Relaxed structures: Ag

A uniaxial stress strained pure Ag along [110]. Positive strain is tensile. The atoms and the rest of the lattice relaxed, so that the only stress is the imposed one.

Ag (Fm-3m), +1.2% uniaxial strain along [110], relaxed in PBE:
{"group": "Immm", "cell": {"a": 2.936, "b": 2.968, "c": 4.108}, "sites": [["Ag", "2a", 0, 0, 0]]}

Ag (Fm-3m), +2.4% uniaxial strain along [110], relaxed in PBE:
{"group": "Immm", "cell": {"a": 2.94, "b": 3.003, "c": 4.069}, "sites": [["Ag", "2a", 0, 0, 0]]}

Ag (Fm-3m), +3.6% uniaxial strain along [110], relaxed in PBE:
{"group": "Immm", "cell": {"a": 2.944, "b": 3.039, "c": 4.029}, "sites": [["Ag", "2a", 0, 0, 0]]}

Ag (Fm-3m), +3.6% uniaxial strain along [110], other dimensions held, relaxed in PBE:
{"group": "Immm", "cell": {"a": 2.933, "b": 3.039, "c": 4.148}, "sites": [["Ag", "2a", 0, 0, 0]]}
